ZrAg2In (F-43m)

The starting structure is a calculated one from the Open Quantum Materials Database.

Method
Structure relaxed by r2SCAN in our DFT code. Relaxed separately: PBEsol (our DFT code).

Computing times, on virtual CPUs of a shared AMD EPYC server
Method | k-points | One run
r2SCAN (our DFT code) | 10×10×10 | 19 s on 1 CPU
PBEsol (our DFT code) | 10×10×10 | 16 s on 1 CPU
rMS-RPBEl (VASP) | 10×10×10 | not given
SCAN (VASP) | 10×10×10 | not given
HSE06 (our DFT code) | 8×8×8 | 44 s on 4 CPUs
RPA@r2SCAN (VASP) | n/a | not given
One run is the wall time to compute the 4-atom cell from scratch, at fixed geometry with those k-points, plus any analysis of its bands, orbitals and charges, which differs between methods. The RPA's time for a cell covers about twenty starts of its program, on the primitive cell and several k-meshes, which count as one run.

The plasma energy is the unscreened one, from the bands' slopes on the Fermi surface, which was sampled on a fine grid of its own, and not on the k-mesh. It is not the plasmon's energy, which is shifted by transitions between bands. Among metals that have been measured, Drude fits to optical data mostly come within 10% of such values for simple and noble metals. They are up to about 40% lower for transition metals and their compounds, and lower still for strongly correlated ones. The resistivity is only the part that phonons cause in a perfect, ordered crystal, by the Boltzmann equation with harmonic phonons and no thermal expansion. ABINIT's is scaled to our DFT code's PBEsol plasma energy. In tests, half of 74 compounds measured 1.1 to 2 times r2SCAN's value, or 1.2 to 2.1 times PBEsol's, in part from their defects. A quarter measured more, carbides often several times as much, and a few about a third less than was computed.

Structure
The crystal is cubic (F-43m). Its primitive cell in POSCAR format:
ZrAg2In
1.0
0 3.3903 3.3903
3.3903 0 3.3903
3.3903 3.3903 0
Zr Ag In
1 2 1
Direct
0.5 0.5 0.5
0 0 0
0.75 0.75 0.75
0.25 0.25 0.25

Properties
Property | r2SCAN | PBEsol
Formation energy (eV/atom) | −0.096 | −0.126
Volume per atom (Å³) | 19.48 | 18.89
Resistivity from phonons at 300 K (mean over directions), in μΩ cm | 35.0 | 30.0
Drude plasma energy (mean over directions), in eV | 4.34 | 4.34

It has no band gap in r2SCAN, and the states at the Fermi level are mainly Zr d. It has none in HSE06 either.

Stability
At 0 K, r2SCAN finds no imaginary vibration in a supercell of 108 atoms, though the machine-learned potential PET-OMAD-S finds a vibration that is very soft or unstable. The RPA's numerical error is about 5 meV per atom in a crystal with a clear gap and 15 in one without, or at times three times that, so it doesn't resolve smaller differences. In RPA@r2SCAN (VASP), at the r2SCAN geometry, this crystal's formation energy from the elements is −0.089 eV/atom.